V2Cd10Al3 (Pnnm)

The starting structure is that of Au2Al (Pnnm), with the Al on one of its sites replaced by V, and Au replaced by Cd.

Method
VASP relaxed the atoms and the lattice in PBE, with PBE PAW potentials (Al, V_pv, Cd), a 520 eV cutoff, Gaussian smearing of 0.1 eV and 2×2×9 k-points along the computed cell's own vectors. The spins are collinear and spin–orbit coupling is left out, so no moment has an orbital part. An atom's moment is the part within a sphere round it, so the atoms' moments needn't add up to the cell's. In a test, such moments on V to Ni lay typically 0.2 to 0.4 μB from measured ordered moments. In a test, a search of spin orders like the one below ended with antiparallel spins for three in four known antiferromagnets, and with parallel ones for seven in eight ferromagnets.

Computing times, on virtual CPUs of a shared Intel Xeon server
Method | k-points | Work | Runs | Total CPU time
PBE (VASP) | 2×2×9 | 1 cell of 30 atoms, relaxed | 10 | 19 h
A total includes any relaxation, mostly from another method's geometry, and further runs for band edges, spin states, other properties or references, whose cells and meshes can differ.

The atoms moved far, or the cell changed much in shape, as it relaxed. So its bonds may not be those of the starting structure. The PBE formation energy is against the pure elements, each relaxed by the same method, and has no fitted corrections. In a test on known compounds, such values lay typically 0.05 eV per atom from measured enthalpies, and over 0.18 in one case of ten.

Structure
The crystal is orthorhombic, Pnnm (No. 58), with a = 11.900 Å, b = 17.286 Å, c = 3.010 Å. These and the sites are of the conventional cell, and the computed one has 30 atoms.

Element | Site | Position | Spin moment in PBE (μB)
Al | 2a | 0, 0, 0 | 0.00
Al | 4g | 0.0228, 0.8329, 0 | 0.00
V | 4g | 0.0414, 0.3909, 0 | 2.13
Cd | 4g | 0.3688, 0.0237, 0 | 0.00
Cd | 4g | 0.3737, 0.2016, 0 | −0.01
Cd | 4g | 0.2944, 0.4110, 0 | 0.00
Cd | 4g | 0.3328, 0.5974, 0 | 0.00
Cd | 4g | 0.6609, 0.2271, 0 | −0.01

Results
Net spin moment of the 30-atom cell: PBE gives 9.90 μB
Formation energy: PBE gives 0.208 eV/atom
Volume: PBE gives 20.64 Å³ per atom

In PBE the state given has parallel spins, and no gap or one of under 0.1 eV. Its spins started with sizes of 2.5 μB on V. The crystal was first relaxed from a start with parallel spins, and two other patterns of signs were then tried at that geometry. The first state is the one given. The nearest other had antiparallel spins that cancel, and lay 9 meV per atom of V above it. So small a difference leaves the true order open. The relaxation kept the symmetry of the atoms and their starting spins. Any distortions of under 0.02 Å were then averaged out.

As the formation energy is positive, the crystal is unstable against its elements in this method.